Relaxed structures: HfSnS3O

A uniaxial stress strained HfSnS3O along [010]. Positive strain is tensile. Indices refer to the conventional cell of the ordered crystal (Cm). The atoms and the rest of the lattice relaxed, so that the only stress is the imposed one.

HfSnS3O (Cm), +1.2% uniaxial strain along [010], relaxed in r2SCAN (VASP):
{"group": "Cm", "cell": {"a": 8.102, "b": 8.579, "c": 7.277, "beta": 94.68}, "sites": [["Hf", "2a", 0.0641, 0, 0.3842], ["Hf", "2a", 0.4886, 0, 0.6198], ["O", "2a", 0.1797, 0.5, 0.8545], ["O", "2a", 0.2997, 0, 0.4331], ["S", "2a", 0.1989, 0.5, 0.3769], ["S", "2a", 0.3037, 0, 0.8746], ["S", "4b", 0.4929, 0.3035, 0.6246], ["S", "4b", 0.4987, 0.306, 0.126], ["Sn", "2a", 0.0436, 0.5, 0.0844], ["Sn", "2a", 0.4386, 0.5, 0.8712]]}

HfSnS3O (Cm), +1.2% uniaxial strain along [010], relaxed in PBE (VASP):
{"group": "Cm", "cell": {"a": 8.27, "b": 8.644, "c": 7.302, "beta": 95.02}, "sites": [["Hf", "2a", 0.067, 0, 0.3853], ["Hf", "2a", 0.4884, 0, 0.6198], ["O", "2a", 0.1776, 0.5, 0.8528], ["O", "2a", 0.2995, 0, 0.4346], ["S", "2a", 0.1987, 0.5, 0.3792], ["S", "2a", 0.3059, 0, 0.8731], ["S", "4b", 0.4933, 0.3039, 0.6229], ["S", "4b", 0.4993, 0.3072, 0.127], ["Sn", "2a", 0.0433, 0.5, 0.0849], ["Sn", "2a", 0.4345, 0.5, 0.8705]]}

HfSnS3O (Cm), +2.4% uniaxial strain along [010], relaxed in r2SCAN (VASP):
{"group": "Cm", "cell": {"a": 8.097, "b": 8.681, "c": 7.25, "beta": 94.76}, "sites": [["Hf", "2a", 0.0629, 0, 0.3841], ["Hf", "2a", 0.4885, 0, 0.6197], ["O", "2a", 0.1797, 0.5, 0.8544], ["O", "2a", 0.2992, 0, 0.4333], ["S", "2a", 0.1991, 0.5, 0.3772], ["S", "2a", 0.3036, 0, 0.8752], ["S", "4b", 0.4926, 0.3035, 0.6241], ["S", "4b", 0.4993, 0.3067, 0.1259], ["Sn", "2a", 0.0436, 0.5, 0.0847], ["Sn", "2a", 0.4395, 0.5, 0.8713]]}

HfSnS3O (Cm), +2.4% uniaxial strain along [010], relaxed in PBE (VASP):
{"group": "Cm", "cell": {"a": 8.255, "b": 8.747, "c": 7.279, "beta": 95.09}, "sites": [["Hf", "2a", 0.0655, 0, 0.3851], ["Hf", "2a", 0.4884, 0, 0.6197], ["O", "2a", 0.1777, 0.5, 0.8527], ["O", "2a", 0.2989, 0, 0.4348], ["S", "2a", 0.1991, 0.5, 0.3796], ["S", "2a", 0.3056, 0, 0.8735], ["S", "4b", 0.4928, 0.3038, 0.6223], ["S", "4b", 0.4999, 0.3078, 0.127], ["Sn", "2a", 0.0433, 0.5, 0.0852], ["Sn", "2a", 0.436, 0.5, 0.8708]]}

HfSnS3O (Cm), +3.6% uniaxial strain along [010], relaxed in r2SCAN (VASP):
{"group": "Cm", "cell": {"a": 8.095, "b": 8.783, "c": 7.225, "beta": 94.84}, "sites": [["Hf", "2a", 0.0619, 0, 0.384], ["Hf", "2a", 0.4884, 0, 0.6196], ["O", "2a", 0.1797, 0.5, 0.8542], ["O", "2a", 0.2988, 0, 0.4335], ["S", "2a", 0.1993, 0.5, 0.3776], ["S", "2a", 0.3037, 0, 0.8756], ["S", "4b", 0.4923, 0.3035, 0.6237], ["S", "4b", 0.4997, 0.3075, 0.1259], ["Sn", "2a", 0.0437, 0.5, 0.0849], ["Sn", "2a", 0.4404, 0.5, 0.8714]]}

HfSnS3O (Cm), +3.6% uniaxial strain along [010], relaxed in PBE (VASP):
{"group": "Cm", "cell": {"a": 8.243, "b": 8.849, "c": 7.258, "beta": 95.16}, "sites": [["Hf", "2a", 0.0641, 0, 0.385], ["Hf", "2a", 0.4884, 0, 0.6195], ["O", "2a", 0.1779, 0.5, 0.8526], ["O", "2a", 0.2984, 0, 0.435], ["S", "2a", 0.1996, 0.5, 0.38], ["S", "2a", 0.3053, 0, 0.8739], ["S", "4b", 0.0003, 0.1913, 0.1271], ["S", "4b", 0.4924, 0.3038, 0.6218], ["Sn", "2a", 0.0435, 0.5, 0.0854], ["Sn", "2a", 0.4375, 0.5, 0.871]]}

HfSnS3O (Cm), +3.6% uniaxial strain along [010], other dimensions held, relaxed in r2SCAN (VASP):
{"group": "Cm", "cell": {"a": 8.112, "b": 8.783, "c": 7.304, "beta": 94.61}, "sites": [["Hf", "2a", 0.0612, 0, 0.3849], ["Hf", "2a", 0.4881, 0, 0.6197], ["O", "2a", 0.1802, 0.5, 0.8536], ["O", "2a", 0.2971, 0, 0.4388], ["S", "2a", 0.1968, 0.5, 0.3753], ["S", "2a", 0.3054, 0, 0.8755], ["S", "4b", 0.0018, 0.1914, 0.1254], ["S", "4b", 0.491, 0.3041, 0.6236], ["Sn", "2a", 0.0449, 0.5, 0.0829], ["Sn", "2a", 0.4407, 0.5, 0.8714]]}

HfSnS3O (Cm), +3.6% uniaxial strain along [010], other dimensions held, relaxed in PBE (VASP):
{"group": "Cm", "cell": {"a": 8.297, "b": 8.849, "c": 7.323, "beta": 94.96}, "sites": [["Hf", "2a", 0.0645, 0, 0.3861], ["Hf", "2a", 0.4878, 0, 0.6196], ["O", "2a", 0.1781, 0.5, 0.8516], ["O", "2a", 0.2968, 0, 0.4405], ["S", "2a", 0.1965, 0.5, 0.3779], ["S", "2a", 0.308, 0, 0.8743], ["S", "4b", 0.0025, 0.1901, 0.1264], ["S", "4b", 0.4911, 0.3045, 0.6215], ["Sn", "2a", 0.0447, 0.5, 0.0833], ["Sn", "2a", 0.4364, 0.5, 0.8708]]}
